Relaxed structures: NbWO4

Biaxial strain was applied to NbWO4 in the (001) plane. Positive strain is tensile. The atoms and the rest of the lattice relaxed, so that the only stress is the imposed one.

NbWO4 (I-4m2), unstable to distortion according to a learned potential, relaxed in r2SCAN (VASP):
{"group": "I-4m2", "cell": {"a": 3.986, "c": 8.518}, "sites": [["Nb", "2a", 0, 0, 0], ["O", "4e", 0, 0, 0.2522], ["O", "4f", 0, 0.5, 0.0017], ["W", "2c", 0, 0.5, 0.25]]}

NbWO4 (I-4m2), +0.8% biaxial strain in the (001) plane, relaxed in r2SCAN (VASP):
{"group": "I-4m2", "cell": {"a": 4.018, "c": 8.502}, "sites": [["Nb", "2a", 0, 0, 0], ["O", "4e", 0, 0, 0.2521], ["O", "4f", 0, 0.5, 0.002], ["W", "2c", 0, 0.5, 0.25]]}

NbWO4 (I-4m2), +0.8% biaxial strain in the (001) plane, relaxed in PBE (VASP):
{"group": "I-4m2", "cell": {"a": 4.042, "c": 8.571}, "sites": [["Nb", "2a", 0, 0, 0], ["O", "4e", 0, 0, 0.2511], ["O", "4f", 0, 0.5, 0.0029], ["W", "2c", 0, 0.5, 0.25]]}

NbWO4 (I-4m2), +1.6% biaxial strain in the (001) plane, relaxed in r2SCAN (VASP):
{"group": "I-4m2", "cell": {"a": 4.05, "c": 8.485}, "sites": [["Nb", "2a", 0, 0, 0], ["O", "4e", 0, 0, 0.2518], ["O", "4f", 0, 0.5, 0.0022], ["W", "2c", 0, 0.5, 0.25]]}

NbWO4 (I-4m2), +1.6% biaxial strain in the (001) plane, relaxed in PBE (VASP):
{"group": "I-4m2", "cell": {"a": 4.074, "c": 8.555}, "sites": [["Nb", "2a", 0, 0, 0], ["O", "4e", 0, 0, 0.2508], ["O", "4f", 0, 0.5, 0.0031], ["W", "2c", 0, 0.5, 0.25]]}

NbWO4 (I-4m2), +2.4% biaxial strain in the (001) plane, relaxed in r2SCAN (VASP):
{"group": "I-4m2", "cell": {"a": 4.082, "c": 8.469}, "sites": [["Nb", "2a", 0, 0, 0], ["O", "4e", 0, 0, 0.2515], ["O", "4f", 0, 0.5, 0.0024], ["W", "2c", 0, 0.5, 0.25]]}

NbWO4 (I-4m2), +2.4% biaxial strain in the (001) plane, relaxed in PBE (VASP):
{"group": "I-4m2", "cell": {"a": 4.106, "c": 8.538}, "sites": [["Nb", "2a", 0, 0, 0], ["O", "4e", 0, 0, 0.2505], ["O", "4f", 0, 0.5, 0.0033], ["W", "2c", 0, 0.5, 0.25]]}

NbWO4 (I-4m2), +2.4% biaxial strain in the (001) plane, other dimensions held, relaxed in r2SCAN (VASP):
{"group": "I-4m2", "cell": {"a": 4.082, "c": 8.519}, "sites": [["Nb", "2a", 0, 0, 0], ["O", "4e", 0, 0, 0.2505], ["O", "4f", 0, 0.5, 0.0033], ["W", "2c", 0, 0.5, 0.25]]}

NbWO4 (I-4m2), +2.4% biaxial strain in the (001) plane, other dimensions held, relaxed in PBE (VASP):
{"group": "I-4m2", "cell": {"a": 4.106, "c": 8.587}, "sites": [["Nb", "2a", 0, 0, 0], ["O", "4e", 0, 0, 0.2497], ["O", "4f", 0, 0.5, 0.0042], ["W", "2c", 0, 0.5, 0.25]]}
